Computed properties of VCr4Ir5 (P4/mmm)

The starting structure is a calculated one from the Alexandria database (agm006119853).

How was it computed?
r2SCAN: meta-GGA DFT (VASP), gave the structure
PBEsol: plane-wave DFT (VASP), relaxed for itself
MACE-MPA-0: machine-learned potential, relaxed for itself
LDA: plane-wave DFT (GPAW), at the r2SCAN geometry

Computing times, on virtual CPUs of a shared Intel Xeon server
Method | k-points | One run
r2SCAN (VASP) | 11×11×2 | not given
r2SCAN (GPAW) | 11×11×2 | 3.5 min on 8 CPUs
PBEsol (VASP) | 11×11×2 | not given
LDA (GPAW) | 11×11×2 | 2.8 min on 8 CPUs
TASK (VASP) | 11×11×2 | not given
TPSS (Quantum ESPRESSO) | 11×11×2 | not given
MACE-MPA-0 | n/a | under 1 s on 1 CPU
One run is the wall time to compute the 10-atom cell from scratch, at fixed geometry with those k-points, plus any analysis of its bands, orbitals and charges, which differs between methods.

The properties listed below are for a state with no moment on Cr. The density of states is a broadened average over interpolated bands, and can be 20% or more from the value at the Fermi level itself. The k-mesh alone can make changes of about 3% in the density of states, so its trend here is hardly resolved.

Where are the atoms?
The crystal is tetragonal (P4/mmm). Its primitive cell in fractional coordinates:
a, b, c = 2.671, 2.671, 18.297 Å; α, β, γ = 90°, 90°, 90°
V 0 0 0
Cr 0 0 0.2014
Cr 0 0 0.7986
Cr 0 0 0.4005
Cr 0 0 0.5995
Ir 0.5 0.5 0.5
Ir 0.5 0.5 0.1051
Ir 0.5 0.5 0.8949
Ir 0.5 0.5 0.3023
Ir 0.5 0.5 0.6977

What does the calculation predict?
Property | r2SCAN | PBEsol | MACE-MPA-0 | LDA
Formation energy (eV/atom) | −0.138 | −0.246 | −0.236 | n/a
Bulk modulus (GPa) | n/a | 330 | 261 | n/a
Density of states within 0.4 eV of E_F (states/eV per atom) | 0.95 | 1.03 | n/a | 1.06
Shear modulus (GPa) | n/a | 185 | 160 | n/a

What is known of its stability?
At 0 K, PBEsol finds no imaginary vibration at the zone centre.